Relaxed structures: Mg2ScPd3

One point defect at a time was put into Mg2ScPd3: Pd-on-Mg antisite; Pd vacancy (next to 4 Mg, 6 Pd and 4 Sc); H interstitial. The perfect cell has 24 atoms. Its lattice was held, and the atoms relaxed.

Mg2ScPd3 (P4/mmm), relaxed in r2SCAN+SOC:
{"group": "P4/mmm", "cell": {"a": 3.266, "c": 9.276}, "sites": [["Mg", "2g", 0, 0, 0.3394], ["Pd", "1d", 0.5, 0.5, 0.5], ["Pd", "2h", 0.5, 0.5, 0.1699], ["Sc", "1a", 0, 0, 0]]}

A neutral Pd-on-Mg antisite in Mg2ScPd3 (P4/mmm), 24-atom cell, relaxed in r2SCAN:
{"group": "I4mm", "cell": {"a": 6.504, "c": 18.736}, "sites": [["Mg", "2a", 0, 0, 0.3253], ["Mg", "2a", 0, 0, 0.6708], ["Mg", "2a", 0, 0, 0.8314], ["Mg", "4b", 0, 0.5, 0.1695], ["Mg", "4b", 0, 0.5, 0.3302], ["Pd", "2a", 0, 0, 0.1645], ["Pd", "8c", 0.2423, 0.2423, 0.5846], ["Pd", "8c", 0.2473, 0.2473, 0.9157], ["Pd", "8c", 0.2483, 0.2483, 0.7497], ["Sc", "2a", 0, 0, 0.0112], ["Sc", "2a", 0, 0, 0.4976], ["Sc", "4b", 0, 0.5, 0.4999]]}

A neutral Pd-on-Mg antisite in Mg2ScPd3 (P4/mmm), 24-atom cell, relaxed in PBEsol:
{"group": "I4mm", "cell": {"a": 6.473, "c": 18.599}, "sites": [["Mg", "2a", 0, 0, 0.3259], ["Mg", "2a", 0, 0, 0.6706], ["Mg", "2a", 0, 0, 0.8315], ["Mg", "4b", 0, 0.5, 0.1691], ["Mg", "4b", 0, 0.5, 0.3305], ["Pd", "2a", 0, 0, 0.1639], ["Pd", "8c", 0.2425, 0.2425, 0.5842], ["Pd", "8c", 0.247, 0.247, 0.9164], ["Pd", "8c", 0.2492, 0.2492, 0.7495], ["Sc", "2a", 0, 0, 0.0112], ["Sc", "2a", 0, 0, 0.4975], ["Sc", "4b", 0, 0.5, 0]]}

A neutral Pd-on-Mg antisite in Mg2ScPd3 (P4/mmm), 24-atom cell, relaxed in r2SCAN+SOC:
{"group": "I4mm", "cell": {"a": 6.533, "c": 18.552}, "sites": [["Mg", "2a", 0, 0, 0.3245], ["Mg", "2a", 0, 0, 0.6707], ["Mg", "2a", 0, 0, 0.8318], ["Mg", "4b", 0, 0.5, 0.1695], ["Mg", "4b", 0, 0.5, 0.3302], ["Pd", "2a", 0, 0, 0.1645], ["Pd", "8c", 0.2422, 0.2422, 0.5847], ["Pd", "8c", 0.2475, 0.2475, 0.9157], ["Pd", "8c", 0.2476, 0.2476, 0.7497], ["Sc", "2a", 0, 0, 0.0114], ["Sc", "2a", 0, 0, 0.4975], ["Sc", "4b", 0, 0.5, 0.5]]}

A neutral Pd vacancy (next to 4 Mg, 6 Pd and 4 Sc) in Mg2ScPd3 (P4/mmm), 24-atom cell, relaxed in r2SCAN:
{"group": "I4mm", "cell": {"a": 6.504, "c": 18.736}, "sites": [["Mg", "8c", 0.2466, 0.2466, 0.419], ["Mg", "8c", 0.2494, 0.2494, 0.5804], ["Pd", "2a", 0, 0, 0.1638], ["Pd", "2a", 0, 0, 0.5028], ["Pd", "2a", 0, 0, 0.6696], ["Pd", "2a", 0, 0, 0.8351], ["Pd", "2a", 0, 0, 0.9989], ["Pd", "4b", 0, 0.5, 0.165], ["Pd", "4b", 0, 0.5, 0.3346], ["Pd", "4b", 0, 0.5, 0.4991], ["Sc", "8c", 0.2487, 0.2487, 0.2502]]}

A neutral Pd vacancy (next to 4 Mg, 6 Pd and 4 Sc) in Mg2ScPd3 (P4/mmm), 24-atom cell, relaxed in PBEsol:
{"group": "I4mm", "cell": {"a": 6.473, "c": 18.599}, "sites": [["Mg", "8c", 0.2456, 0.2456, 0.4186], ["Mg", "8c", 0.2497, 0.2497, 0.5806], ["Pd", "2a", 0, 0, 0.1638], ["Pd", "2a", 0, 0, 0.5035], ["Pd", "2a", 0, 0, 0.6703], ["Pd", "2a", 0, 0, 0.8345], ["Pd", "2a", 0, 0, 0.9982], ["Pd", "4b", 0, 0.5, 0.1658], ["Pd", "4b", 0, 0.5, 0.334], ["Pd", "4b", 0, 0.5, 0.4989], ["Sc", "8c", 0.2483, 0.2483, 0.2503]]}

A neutral Pd vacancy (next to 4 Mg, 6 Pd and 4 Sc) in Mg2ScPd3 (P4/mmm), 24-atom cell, relaxed in r2SCAN+SOC:
{"group": "I4mm", "cell": {"a": 6.533, "c": 18.552}, "sites": [["Mg", "8c", 0.2466, 0.2466, 0.4191], ["Mg", "8c", 0.2495, 0.2495, 0.5803], ["Pd", "2a", 0, 0, 0.1636], ["Pd", "2a", 0, 0, 0.5029], ["Pd", "2a", 0, 0, 0.6692], ["Pd", "2a", 0, 0, 0.835], ["Pd", "2a", 0, 0, 0.9987], ["Pd", "4b", 0, 0.5, 0.1651], ["Pd", "4b", 0, 0.5, 0.3347], ["Pd", "4b", 0, 0.5, 0.4991], ["Sc", "8c", 0.2486, 0.2486, 0.2502]]}

A neutral H interstitial in Mg2ScPd3 (P4/mmm), 24-atom cell, relaxed in r2SCAN:
{"group": "I4/mmm", "cell": {"a": 6.504, "c": 18.736}, "sites": [["H", "2a", 0, 0, 0], ["Mg", "16m", 0.2456, 0.2456, 0.33], ["Pd", "4d", 0, 0.5, 0.25], ["Pd", "4e", 0, 0, 0.0955], ["Pd", "4e", 0, 0, 0.2495], ["Pd", "4e", 0, 0, 0.4179], ["Pd", "8g", 0, 0.5, 0.085], ["Sc", "8h", 0.2491, 0.2491, 0]]}

A neutral H interstitial in Mg2ScPd3 (P4/mmm), 24-atom cell, relaxed in PBEsol:
{"group": "I4/mmm", "cell": {"a": 6.473, "c": 18.599}, "sites": [["H", "2a", 0, 0, 0], ["Mg", "16m", 0.2453, 0.2453, 0.3302], ["Pd", "4d", 0, 0.5, 0.25], ["Pd", "4e", 0, 0, 0.0955], ["Pd", "4e", 0, 0, 0.2492], ["Pd", "4e", 0, 0, 0.4185], ["Pd", "8g", 0, 0.5, 0.0845], ["Sc", "8h", 0.2487, 0.2487, 0]]}

A neutral H interstitial in Mg2ScPd3 (P4/mmm), 24-atom cell, relaxed in r2SCAN+SOC:
{"group": "I4/mmm", "cell": {"a": 6.533, "c": 18.552}, "sites": [["H", "2a", 0, 0, 0], ["Mg", "16m", 0.2456, 0.2456, 0.33], ["Pd", "4d", 0, 0.5, 0.25], ["Pd", "4e", 0, 0, 0.0958], ["Pd", "4e", 0, 0, 0.2498], ["Pd", "4e", 0, 0, 0.4175], ["Pd", "8g", 0, 0.5, 0.0849], ["Sc", "8h", 0.2492, 0.2492, 0]]}
